Relaxed structures: Li3Sb

The amount of Hg in Li3Sb was varied, by putting it in place of one Li atom (9-fold site) in cells of 32 and 8 atoms. In each cell the atoms and the lattice relaxed.

Hg substituting for Li (9-fold site) in Li3Sb (P63/mmc), 4.17% Hg, spin-polarized, relaxed in r2SCAN (VASP) (doubtful):
{"group": "P3m1", "cell": {"a": 9.377, "c": 8.354}, "sites": [["Hg", "1b", "1/3", "2/3", 0.633], ["Li", "1a", 0, 0, 0.0803], ["Li", "1a", 0, 0, 0.4068], ["Li", "1b", "1/3", "2/3", 0.2808], ["Li", "1c", "2/3", "1/3", 0.5939], ["Li", "1c", "2/3", "1/3", 0.9285], ["Li", "3d", 0.003, 0.5015, 0.4194], ["Li", "3d", 0.0054, 0.5027, 0.0965], ["Li", "3d", 0.162, 0.324, 0.5823], ["Li", "3d", 0.1755, 0.351, 0.9106], ["Li", "3d", 0.3289, 0.1644, 0.7618], ["Li", "3d", 0.3339, 0.167, 0.2571], ["Sb", "1a", 0, 0, 0.7439], ["Sb", "1c", "2/3", "1/3", 0.2585], ["Sb", "3d", 0.1659, 0.3319, 0.2477], ["Sb", "3d", 0.5044, 0.0088, 0.759]]}

Hg substituting for Li (9-fold site) in Li3Sb (P63/mmc), 4.17% Hg, spin-polarized, relaxed in PBEsol (VASP):
{"group": "P3m1", "cell": {"a": 9.309, "c": 8.288}, "sites": [["Hg", "1c", "2/3", "1/3", 0.371], ["Li", "1a", 0, 0, 0.0715], ["Li", "1a", 0, 0, 0.4076], ["Li", "1b", "1/3", "2/3", 0.5937], ["Li", "1b", "1/3", "2/3", 0.9205], ["Li", "1c", "2/3", "1/3", 0.7269], ["Li", "3d", 0.0111, 0.5056, 0.4154], ["Li", "3d", 0.1664, 0.3329, 0.7454], ["Li", "3d", 0.1687, 0.3373, 0.238], ["Li", "3d", 0.3359, 0.168, 0.9029], ["Li", "3d", 0.339, 0.1695, 0.5796], ["Li", "3d", 0.5096, 0.0193, 0.0875], ["Sb", "1a", 0, 0, 0.7416], ["Sb", "1b", "1/3", "2/3", 0.2559], ["Sb", "3d", 0.0012, 0.5006, 0.7514], ["Sb", "3d", 0.3264, 0.1632, 0.2406]]}

Hg substituting for Li (9-fold site) in Li3Sb (P63/mmc), 16.7% Hg, relaxed in r2SCAN (VASP) (doubtful):
8
Lattice="4.68 0 0 -2.34 4.053 0 0 0 8.5117" pbc="T T T"
Li 2.325 1.362 0.666
Sb -0.015 2.713 1.882
Hg 4.665 0.011 3.159
Li 2.325 1.362 3.602
Li -0.015 2.713 4.834
Li 4.665 0.011 6.038
Sb 2.325 1.362 6.392
Li -0.015 2.713 7.548

Hg substituting for Li (9-fold site) in Li3Sb (P63/mmc), 16.7% Hg, relaxed in PBEsol (VASP):
8
Lattice="4.6372 0 0 -2.3186 4.016 0 0 0 8.4551" pbc="T T T"
Li 2.303 1.349 0.668
Sb -0.015 2.688 1.864
Hg 4.622 0.01 3.144
Li 2.303 1.349 3.579
Li -0.015 2.688 4.798
Li 4.622 0.01 5.98
Sb 2.303 1.349 6.355
Li -0.015 2.688 7.505
